Orthorhombic Pb2HgSSe2 from first principles

Pb2HgSSe2 was modelled from Pb2CdSSe2 (Imm2; itself made from PbSe by substitution) by replacing Cd by Hg.

How was it computed?
r2SCAN: meta-GGA DFT (our DFT code), gave the structure
PBEsol: plane-wave DFT (our DFT code), relaxed for itself
PET-MAD-S 1.6: machine-learned potential, relaxed for itself

Computing times, on virtual CPUs of a shared AMD EPYC server
Method | k-points | One run
r2SCAN (our DFT code) | 9×9×9 | 2.4 min on 1 CPU
PBEsol (our DFT code) | 9×9×9 | 1.9 min on 1 CPU
r2SCAN+SOC (our DFT code) | 9×9×9 | 2 min on 4 CPUs
HSE06 (our DFT code) | 9×9×9 | 64 s on 16 CPUs
PET-MAD-S 1.6 | n/a | under 1 s on 1 CPU
One run is the wall time to compute the 6-atom cell from scratch, at fixed geometry with those k-points, plus any analysis of its bands, orbitals and charges, which differs between methods.

A machine-learned potential finds that this structure, once disturbed, distorts and gains at least 51 meV per atom. The formation energy's elemental references include the S8 molecule. The density of states is a broadened average over interpolated bands, and can be 20% or more from the value at the Fermi level itself.

Where are the atoms?
data_Pb2HgSSe2
_symmetry_space_group_name_H-M 'Imm2'
_symmetry_Int_Tables_number 44
_cell_length_a 4.203
_cell_length_b 6.051
_cell_length_c 12.534
_cell_angle_alpha 90
_cell_angle_beta 90
_cell_angle_gamma 90
loop_
_atom_site_label
_atom_site_fract_x
_atom_site_fract_y
_atom_site_fract_z
S1 0 0.5 0.3199
Se1 0 0.5 0.0158
Se2 0.5 0 0.1648
Hg1 0 0 0.6735
Pb1 0 0 0.9929
Pb2 0 0 0.3331

What does the calculation predict?
Method | Formation energy (eV/atom) | Volume per atom (Å³) | Density of states at E_F (states/eV per atom) | Highest phonon at Γ (cm⁻¹)
r2SCAN | −0.462 | 26.56 | 0.07 | 175
PBEsol | −0.366 | 25.57 | 0.15 | 175
PET-MAD-S 1.6 | −0.475 | 26.69 | n/a | 171

It has no band gap in r2SCAN.

What is known of its stability?
At 0 K, r2SCAN finds it unstable, with imaginary vibration at the zone centre (down to 47i cm⁻¹), though local-orbital LDA in the program CP2K finds no imaginary vibration at the zone centre.